Relaxed structures: MgZr4InC2

In MgZr4InC2, one In atom in 4 was replaced by Si, Zn or Sn. All runs used one cell of 32 atoms, in which the atoms and the lattice relaxed.

MgZr4InC2 (P-6m2), relaxed in HSE06:
{"group": "P-6m2", "cell": {"a": 3.333, "c": 15.494}, "sites": [["C", "2i", "2/3", "1/3", 0.2569], ["In", "1d", "1/3", "2/3", 0.5], ["Mg", "1a", 0, 0, 0], ["Zr", "2g", 0, 0, 0.3362], ["Zr", "2h", "1/3", "2/3", 0.1769]]}

MgZr4InC2 (P-6m2), relaxed in HISS:
{"group": "P-6m2", "cell": {"a": 3.33, "c": 15.471}, "sites": [["C", "2i", "2/3", "1/3", 0.2573], ["In", "1d", "1/3", "2/3", 0.5], ["Mg", "1a", 0, 0, 0], ["Zr", "2g", 0, 0, 0.3366], ["Zr", "2h", "1/3", "2/3", 0.1771]]}

Si substituting for In in MgZr4InC2 (P-6m2), 1 in 4, relaxed in r2SCAN:
{"group": "P-6m2", "cell": {"a": 6.683, "c": 15.32}, "sites": [["C", "2i", "2/3", "1/3", 0.2608], ["C", "6n", 0.1661, 0.3322, 0.2593], ["In", "3k", 0.0064, 0.5032, 0.5], ["Mg", "1c", "1/3", "2/3", 0], ["Mg", "3j", 0.3338, 0.1669, 0], ["Si", "1b", 0, 0, 0.5], ["Zr", "2g", 0, 0, 0.178], ["Zr", "2h", "1/3", "2/3", 0.3384], ["Zr", "6n", 0.3307, 0.1653, 0.3421], ["Zr", "6n", 0.501, 0.002, 0.1784]]}

Si substituting for In in MgZr4InC2 (P-6m2), 1 in 4, relaxed in PBEsol:
{"group": "P-6m2", "cell": {"a": 6.619, "c": 15.2}, "sites": [["C", "2i", "2/3", "1/3", 0.2608], ["C", "6n", 0.1661, 0.3322, 0.2591], ["In", "3k", 0.0056, 0.5028, 0.5], ["Mg", "1c", "1/3", "2/3", 0], ["Mg", "3j", 0.3338, 0.1669, 0], ["Si", "1b", 0, 0, 0.5], ["Zr", "2g", 0, 0, 0.1777], ["Zr", "2h", "1/3", "2/3", 0.3384], ["Zr", "6n", 0.3305, 0.1652, 0.3421], ["Zr", "6n", 0.501, 0.002, 0.1783]]}

Si substituting for In in MgZr4InC2 (P-6m2), 1 in 4, relaxed in HSE06:
{"group": "P-6m2", "cell": {"a": 6.656, "c": 15.31}, "sites": [["C", "2i", "2/3", "1/3", 0.2607], ["C", "6n", 0.1661, 0.3323, 0.2594], ["In", "3k", 0.0057, 0.5029, 0.5], ["Mg", "1c", "1/3", "2/3", 0], ["Mg", "3j", 0.3338, 0.1669, 0], ["Si", "1b", 0, 0, 0.5], ["Zr", "2g", 0, 0, 0.1785], ["Zr", "2h", "1/3", "2/3", 0.3381], ["Zr", "6n", 0.3308, 0.1654, 0.3415], ["Zr", "6n", 0.5009, 0.0018, 0.1789]]}

Si substituting for In in MgZr4InC2 (P-6m2), 1 in 4, relaxed in HISS:
{"group": "P-6m2", "cell": {"a": 6.649, "c": 15.286}, "sites": [["C", "2i", "2/3", "1/3", 0.261], ["C", "6n", 0.1662, 0.3323, 0.2598], ["In", "3k", 0.0059, 0.503, 0.5], ["Mg", "1c", "1/3", "2/3", 0], ["Mg", "3j", 0.3338, 0.1669, 0], ["Si", "1b", 0, 0, 0.5], ["Zr", "2g", 0, 0, 0.1787], ["Zr", "2h", "1/3", "2/3", 0.3384], ["Zr", "6n", 0.3309, 0.1655, 0.3419], ["Zr", "6n", 0.5009, 0.0018, 0.1791]]}

Zn substituting for In in MgZr4InC2 (P-6m2), 1 in 4, relaxed in r2SCAN:
{"group": "P-6m2", "cell": {"a": 6.677, "c": 15.457}, "sites": [["C", "2i", "2/3", "1/3", 0.2594], ["C", "6n", 0.1665, 0.333, 0.2577], ["In", "3k", 0.0036, 0.5018, 0.5], ["Mg", "1c", "1/3", "2/3", 0], ["Mg", "3j", 0.334, 0.167, 0], ["Zn", "1b", 0, 0, 0.5], ["Zr", "2g", 0, 0, 0.1767], ["Zr", "2h", "1/3", "2/3", 0.3373], ["Zr", "6n", 0.33, 0.165, 0.3389], ["Zr", "6n", 0.5004, 0.0008, 0.1773]]}

Zn substituting for In in MgZr4InC2 (P-6m2), 1 in 4, relaxed in PBEsol:
{"group": "P-6m2", "cell": {"a": 6.614, "c": 15.325}, "sites": [["C", "2i", "2/3", "1/3", 0.2593], ["C", "6n", 0.1665, 0.333, 0.2576], ["In", "3k", 0.0034, 0.5017, 0.5], ["Mg", "1c", "1/3", "2/3", 0], ["Mg", "3j", 0.334, 0.167, 0], ["Zn", "1b", 0, 0, 0.5], ["Zr", "2g", 0, 0, 0.1766], ["Zr", "2h", "1/3", "2/3", 0.3374], ["Zr", "6n", 0.3303, 0.1651, 0.3389], ["Zr", "6n", 0.5004, 0.0008, 0.1772]]}

Zn substituting for In in MgZr4InC2 (P-6m2), 1 in 4, relaxed in HSE06:
{"group": "P-6m2", "cell": {"a": 6.652, "c": 15.477}, "sites": [["C", "2i", "2/3", "1/3", 0.2588], ["C", "6n", 0.1665, 0.3331, 0.2573], ["In", "3k", 0.0027, 0.5013, 0.5], ["Mg", "1c", "1/3", "2/3", 0], ["Mg", "3j", 0.334, 0.167, 0], ["Zn", "1b", 0, 0, 0.5], ["Zr", "2g", 0, 0, 0.177], ["Zr", "2h", "1/3", "2/3", 0.3364], ["Zr", "6n", 0.3303, 0.1652, 0.3376], ["Zr", "6n", 0.5003, 0.0006, 0.1775]]}

Zn substituting for In in MgZr4InC2 (P-6m2), 1 in 4, relaxed in HISS:
{"group": "P-6m2", "cell": {"a": 6.645, "c": 15.454}, "sites": [["C", "2i", "2/3", "1/3", 0.2591], ["C", "6n", 0.1665, 0.3331, 0.2577], ["In", "3k", 0.0029, 0.5015, 0.5], ["Mg", "1c", "1/3", "2/3", 0], ["Mg", "3j", 0.334, 0.167, 0], ["Zn", "1b", 0, 0, 0.5], ["Zr", "2g", 0, 0, 0.1772], ["Zr", "2h", "1/3", "2/3", 0.3368], ["Zr", "6n", 0.3302, 0.1651, 0.338], ["Zr", "6n", 0.5003, 0.0006, 0.1778]]}

Sn substituting for In in MgZr4InC2 (P-6m2), 1 in 4, relaxed in r2SCAN:
{"group": "P-6m2", "cell": {"a": 6.698, "c": 15.441}, "sites": [["C", "2i", "2/3", "1/3", 0.2573], ["C", "6n", 0.1665, 0.333, 0.2574], ["In", "3k", 0.0019, 0.501, 0.5], ["Mg", "1c", "1/3", "2/3", 0], ["Mg", "3j", 0.3332, 0.1666, 0], ["Sn", "1b", 0, 0, 0.5], ["Zr", "2g", 0, 0, 0.1768], ["Zr", "2h", "1/3", "2/3", 0.3371], ["Zr", "6n", 0.3341, 0.1671, 0.3379], ["Zr", "6n", 0.5001, 0.0003, 0.1767]]}

Sn substituting for In in MgZr4InC2 (P-6m2), 1 in 4, relaxed in PBEsol:
{"group": "P-6m2", "cell": {"a": 6.634, "c": 15.317}, "sites": [["C", "2i", "2/3", "1/3", 0.2571], ["C", "6n", 0.1665, 0.333, 0.2573], ["In", "3k", 0.0016, 0.5008, 0.5], ["Mg", "1c", "1/3", "2/3", 0], ["Mg", "3j", 0.3332, 0.1666, 0], ["Sn", "1b", 0, 0, 0.5], ["Zr", "2g", 0, 0, 0.1767], ["Zr", "2h", "1/3", "2/3", 0.3372], ["Zr", "6n", 0.334, 0.167, 0.3379], ["Zr", "6n", 0.5001, 0.0003, 0.1766]]}

Sn substituting for In in MgZr4InC2 (P-6m2), 1 in 4, relaxed in HSE06:
{"group": "P-6m2", "cell": {"a": 6.671, "c": 15.429}, "sites": [["C", "2i", "2/3", "1/3", 0.2573], ["C", "6n", 0.1665, 0.333, 0.2575], ["In", "3k", 0.0018, 0.5009, 0.5], ["Mg", "1c", "1/3", "2/3", 0], ["Mg", "3j", 0.3332, 0.1666, 0], ["Sn", "1b", 0, 0, 0.5], ["Zr", "2g", 0, 0, 0.1773], ["Zr", "2h", "1/3", "2/3", 0.3367], ["Zr", "6n", 0.3341, 0.167, 0.3375], ["Zr", "6n", 0.5001, 0.0002, 0.1771]]}

Sn substituting for In in MgZr4InC2 (P-6m2), 1 in 4, relaxed in HISS:
{"group": "P-6m2", "cell": {"a": 6.664, "c": 15.404}, "sites": [["C", "2i", "2/3", "1/3", 0.2577], ["C", "6n", 0.1665, 0.333, 0.2579], ["In", "3k", 0.0018, 0.5009, 0.5], ["Mg", "1c", "1/3", "2/3", 0], ["Mg", "3j", 0.3332, 0.1666, 0], ["Sn", "1b", 0, 0, 0.5], ["Zr", "2g", 0, 0, 0.1776], ["Zr", "2h", "1/3", "2/3", 0.3371], ["Zr", "6n", 0.3341, 0.1671, 0.3378], ["Zr", "6n", 0.5001, 0.0002, 0.1774]]}
